Computed properties of Zr5Au3 (P4/mmm)

Zr5Au3 was modelled from Ti5Cu3 (P4/mmm) by replacing Cu by Au, then replacing Ti by Zr.

PBEsol: plane-wave DFT (our DFT code), gave the structure
MACE-MPA-0: machine-learned potential, relaxed for itself
MS1: meta-GGA DFT (VASP), at the PBEsol geometry
r2SCAN: meta-GGA DFT (our DFT code), relaxed for itself

Computing times, on virtual CPUs of a shared AMD EPYC server
Method | k-points | One run
PBEsol (our DFT code) | 14×14×3 | 50 s on 1 CPU
MS1 (VASP) | 14×14×3 | not given
r2SCAN (our DFT code) | 14×14×3 | 45 s on 1 CPU
MACE-MPA-0 | n/a | under 1 s on 1 CPU
One run is the wall time to compute the 8-atom cell from scratch, at fixed geometry with those k-points, plus any analysis of its bands, orbitals and charges, which differs between methods.

MS1 is a meta-GGA “made simple”, with one fitted parameter. The density of states is a broadened average over interpolated bands, and can be 20% or more from the value at the Fermi level itself.

The crystal is tetragonal (P4/mmm). Its primitive cell in extended XYZ format, in Å:
8
Lattice="3.2714 0 0 0 3.2714 0 0 0 15.0655" pbc="T T T"
Zr 0 0 0
Zr 0 0 3.632
Zr 0 0 11.433
Zr 1.636 1.636 5.694
Zr 1.636 1.636 9.371
Au 0 0 7.533
Au 1.636 1.636 1.894
Au 1.636 1.636 13.172

Property | PBEsol | MACE-MPA-0 | MS1 | r2SCAN
Formation energy (eV/atom) | −0.456 | −0.432 | n/a | −0.471
Volume per atom (Å³) | 20.15 | 20.86 | n/a | 20.77
Bulk modulus (GPa) | 135 | 123 | n/a | 130
Density of states at E_F (states/eV per atom) | 0.76 | n/a | 0.69 | 0.71
Shear modulus (GPa) | 39 | 35 | n/a | 38
Debye temperature from elasticity (K) | 235 | 225 | n/a | 234
Highest phonon at Γ (cm⁻¹) | 211 | 203 | n/a | 211

It has no band gap in PBEsol, and the states at the Fermi level are mainly Zr d. The force field EAM has no result, as it relaxes the crystal to another structure.

At 0 K, PBEsol finds no imaginary vibration at the zone centre.